Computed properties of YLuO3 (R-3)

The starting structure is that of Y2O3 (R-3c), with 1/2 of the Y replaced by Lu in one ordered arrangement.

Structure relaxed by HSE06 in a DFT program. Relaxed separately: r2SCAN and the machine-learned potential MACE-MPA-0.

Computing times, on virtual CPUs of a shared AMD EPYC server
Method | k-points | One run
HSE06 | 6×6×6 | 64 s on 4 CPUs
r2SCAN | 6×6×6 | 63 s on 1 CPU
r2SCAN (second run) | 6×6×6 | 30 s on 1 CPU
HISS | 3×3×3 | 46 s on 1 CPU
MACE-MPA-0 | n/a | under 1 s on 1 CPU
One run is the wall time to compute the 10-atom cell from scratch, at fixed geometry with those k-points, plus any analysis of its bands, orbitals and charges, which differs between methods. Semilocal runs correct the energies, forces and stresses of HISS for a coarse k-mesh, and a single run's time leaves them out.

Property | HSE06 | r2SCAN | MACE-MPA-0
Band gap (eV) | 6.02 | 4.84 | n/a
Formation energy (eV/atom) | −3.668 | −3.831 | −3.748
Volume per atom (Å³) | 14.09 | 14.07 | 14.25
Bulk modulus (GPa) | n/a | n/a | 146
Harmonic-mean electron mass (m_e) | n/a | 0.471 | n/a
Shear modulus (GPa) | n/a | n/a | 69

In HSE06 the gap is nearly direct.

At 0 K, PBEsol in a DFT program finds no imaginary vibration at the zone centre.

The crystal is trigonal (R-3). Its primitive cell in JSON:
{"lattice_angstrom": [[2.8531, 1.6473, 4.9982], [-2.8531, 1.6473, 4.9982], [0.0, -3.2945, 4.9982]], "species": ["O", "O", "O", "O", "O", "O", "Y", "Y", "Lu", "Lu"], "fractional": [[0.4545, 0.0417, 0.7559], [0.2441, 0.5455, 0.9583], [0.9583, 0.2441, 0.5455], [0.0417, 0.7559, 0.4545], [0.7559, 0.4545, 0.0417], [0.5455, 0.9583, 0.2441], [0.641, 0.641, 0.641], [0.359, 0.359, 0.359], [0.8561, 0.8561, 0.8561], [0.1439, 0.1439, 0.1439]]}

Y has 6 O at 2.23 to 2.35 Å; Lu has 6 O at 2.20 to 2.30 Å.